Relaxed structures: Al6NP2As3

In Al6NP2As3, every Al atom was replaced by B, Ga or In. Each began in the structure of Al6NP2As3, and the atoms and the lattice relaxed within its symmetry.

Al6NP2As3 (P3m1), unstable to distortion according to a learned potential, relaxed in r2SCAN (VASP):
{"group": "P3m1", "cell": {"a": 3.827, "c": 18.752}, "sites": [["Al", "1b", "1/3", "2/3", 0.0286], ["Al", "1b", "1/3", "2/3", 0.3189], ["Al", "1b", "1/3", "2/3", 0.6682], ["Al", "1c", "2/3", "1/3", 0.1507], ["Al", "1c", "2/3", "1/3", 0.4887], ["Al", "1c", "2/3", "1/3", 0.8474], ["As", "1b", "1/3", "2/3", 0.7991], ["As", "1c", "2/3", "1/3", 0.6197], ["As", "1c", "2/3", "1/3", 0.9781], ["N", "1b", "1/3", "2/3", 0.1281], ["P", "1b", "1/3", "2/3", 0.4459], ["P", "1c", "2/3", "1/3", 0.2766]]}

B6NP2As3 (P3m1), unstable to distortion according to a learned potential, relaxed in r2SCAN (VASP):
{"group": "P3m1", "cell": {"a": 3.208, "c": 15.859}, "sites": [["As", "1b", "1/3", "2/3", 0.7975], ["As", "1c", "2/3", "1/3", 0.6204], ["As", "1c", "2/3", "1/3", 0.974], ["B", "1b", "1/3", "2/3", 0.0246], ["B", "1b", "1/3", "2/3", 0.3225], ["B", "1b", "1/3", "2/3", 0.6669], ["B", "1c", "2/3", "1/3", 0.1578], ["B", "1c", "2/3", "1/3", 0.4886], ["B", "1c", "2/3", "1/3", 0.844], ["N", "1b", "1/3", "2/3", 0.1248], ["P", "1b", "1/3", "2/3", 0.4478], ["P", "1c", "2/3", "1/3", 0.2812]]}

Ga6NP2As3 (P3m1), unstable to distortion according to a learned potential, relaxed in r2SCAN (VASP):
{"group": "P3m1", "cell": {"a": 3.83, "c": 18.862}, "sites": [["As", "1b", "1/3", "2/3", 0.7973], ["As", "1c", "2/3", "1/3", 0.6197], ["As", "1c", "2/3", "1/3", 0.9745], ["Ga", "1b", "1/3", "2/3", 0.0246], ["Ga", "1b", "1/3", "2/3", 0.3215], ["Ga", "1b", "1/3", "2/3", 0.6677], ["Ga", "1c", "2/3", "1/3", 0.1543], ["Ga", "1c", "2/3", "1/3", 0.4897], ["Ga", "1c", "2/3", "1/3", 0.8453], ["N", "1b", "1/3", "2/3", 0.1282], ["P", "1b", "1/3", "2/3", 0.4474], ["P", "1c", "2/3", "1/3", 0.2798]]}

In6NP2As3 (P3m1), relaxed in r2SCAN (VASP):
{"group": "P3m1", "cell": {"a": 4.145, "c": 20.388}, "sites": [["As", "1b", "1/3", "2/3", 0.7969], ["As", "1c", "2/3", "1/3", 0.6194], ["As", "1c", "2/3", "1/3", 0.9744], ["In", "1b", "1/3", "2/3", 0.0238], ["In", "1b", "1/3", "2/3", 0.3214], ["In", "1b", "1/3", "2/3", 0.6677], ["In", "1c", "2/3", "1/3", 0.154], ["In", "1c", "2/3", "1/3", 0.4898], ["In", "1c", "2/3", "1/3", 0.8454], ["N", "1b", "1/3", "2/3", 0.13], ["P", "1b", "1/3", "2/3", 0.4474], ["P", "1c", "2/3", "1/3", 0.2798]]}

Ga6NP2As3 (P3m1), held on the lattice of Al6NP2As3, relaxed in r2SCAN (VASP):
{"group": "P3m1", "cell": {"a": 3.827, "c": 18.752}, "sites": [["As", "1b", "1/3", "2/3", 0.7974], ["As", "1c", "2/3", "1/3", 0.6198], ["As", "1c", "2/3", "1/3", 0.9746], ["Ga", "1b", "1/3", "2/3", 0.0245], ["Ga", "1b", "1/3", "2/3", 0.3214], ["Ga", "1b", "1/3", "2/3", 0.6676], ["Ga", "1c", "2/3", "1/3", 0.1542], ["Ga", "1c", "2/3", "1/3", 0.4895], ["Ga", "1c", "2/3", "1/3", 0.8452], ["N", "1b", "1/3", "2/3", 0.1284], ["P", "1b", "1/3", "2/3", 0.4475], ["P", "1c", "2/3", "1/3", 0.2799]]}
